Crystal record: Hf2TaW3Sn2 (Cm)

This crystal was derived from HfNb2Sn (P21/m) by replacing Nb by W, then replacing 25% of the W by Ta in an ordered pattern.

The geometry is from PBEsol (GPAW, 550 eV cutoff) under symmetry constraints. Single-point runs followed with r2SCAN (VASP). Values from the machine-learned potential PET-OMat-S follow a separate relaxation.

Computing times, on virtual CPUs of a shared Intel Xeon server
Method | k-points | One run
PBEsol (GPAW) | 6×6×3 | 4 min on 8 CPUs
r2SCAN (VASP) | 6×6×3 | not given
PET-OMat-S | n/a | under 1 s on 1 CPU
One run is the wall time to compute the 16-atom cell from scratch, at fixed geometry with those k-points, plus any analysis of its bands, orbitals and charges, which differs between methods.

The density of states is a broadened average over interpolated bands, and can be 20% or more from the value at the Fermi level itself.

Property | PBEsol | PET-OMat-S | r2SCAN
Formation energy (eV/atom) | −0.071 | −0.034 | n/a
Volume per atom (Å³) | 18.63 | 19.26 | n/a
Bulk modulus (GPa) | n/a | 163 | n/a
Density of states within 0.4 eV of E_F (states/eV per atom) | 0.57 | n/a | 0.51

It has no band gap in PBEsol, and the states at the Fermi level are mainly W d and Hf d.

At 0 K, PET-OMat-S finds no imaginary vibration in a supercell of 64 atoms. Its PBEsol energy of mixing from HfW2Sn and HfTa2Sn in the P21/m structure is −19 meV/atom.

The crystal is monoclinic (Cm). Its primitive cell in POSCAR format:
Hf2TaW3Sn2
1.0
-4.5132 3.3869 0.0455
-4.5132 -3.3869 0.0455
2.3592 0 9.7288
Ta W Sn Hf
2 6 4 4
Direct
0.1512 0.4012 0.1043
0.3455 0.5955 0.8841
0.6514 0.9014 0.1021
0.3518 0.0961 0.8962
0.8461 0.6018 0.8962
0.8461 0.0961 0.8831
0.1529 0.9072 0.1195
0.6572 0.4029 0.1195
0.5394 0.7894 0.6701
0.0448 0.2948 0.6716
0.9561 0.7095 0.3297
0.4595 0.2061 0.3297
0.4683 0.7183 0.3725
0.969 0.219 0.3731
0.0247 0.786 0.6242
0.536 0.2747 0.6242